Monoclinic Zr2Ni2Cu from first principles

This crystal was built from Zr2Co2Cu (C2/c) by replacing Co by Ni.

The geometry is from r2SCAN (500 eV cutoff) under symmetry constraints. Values from the hybrid HSE06, PBEsol and the machine-learned potential PET-OMat-S follow a separate relaxation.

Computing times, on virtual CPUs of a shared AMD EPYC server
Method | k-points | One run
r2SCAN | 8×8×5 | 2.2 min on 1 CPU
PBEsol | 8×8×5 | 93 s on 1 CPU
r2SCAN+rVV10 | 8×8×5 | 2.8 min on 4 CPUs
HSE06 | 8×8×5 | 87 s on 8 CPUs
HISS | 8×8×5 | 94 s on 8 CPUs
PET-OMat-S | n/a | under 1 s on 1 CPU
One run is the wall time to compute the 10-atom cell from scratch, at fixed geometry with those k-points, plus any analysis of its bands, orbitals and charges, which differs between methods.

The properties listed below are for a state with no moment on Ni. HSE06 tends to make a metal's bands too wide and its moments too large, so a GGA is often nearer to measurement. The density of states is a broadened average over interpolated bands, and can be 20% or more from the value at the Fermi level itself.

Property | Method and value
Formation energy (eV/atom) | r2SCAN gives −0.337, HSE06 gives −0.295, PBEsol gives −0.363, PET-OMat-S gives −0.355
Volume per atom (Å³) | r2SCAN gives 15.36, HSE06 gives 15.42, PBEsol gives 15.03, PET-OMat-S gives 15.54
Bulk modulus (GPa) | PET-OMat-S gives 140
Density of states at E_F (states/eV per atom) | r2SCAN gives 0.79, HSE06 gives 0.49, PBEsol gives 0.88
Highest phonon at Γ (cm⁻¹) | PBEsol gives 290, PET-OMat-S gives 278

It has no band gap in r2SCAN, and the states at the Fermi level are mainly Zr d and Ni d. It has none in HSE06 or HISS either.

At 0 K, PBEsol finds no imaginary vibration at the zone centre.

The crystal is monoclinic (C2/c). Its primitive cell in POSCAR format:
Zr2Ni2Cu
1.0
4.4 -2.5593 -0.0116
4.4 2.5593 -0.0116
-2.0837 0 6.8275
Ni Cu Zr
4 2 4
Direct
0.765 0.5015 0.0019
0.235 0.4985 0.9981
0.4985 0.235 0.4981
0.5015 0.765 0.5019
0.3183 0.6817 0.75
0.6817 0.3183 0.25
0.018 0.2873 0.6475
0.982 0.7127 0.3525
0.7127 0.982 0.8525
0.2873 0.018 0.1475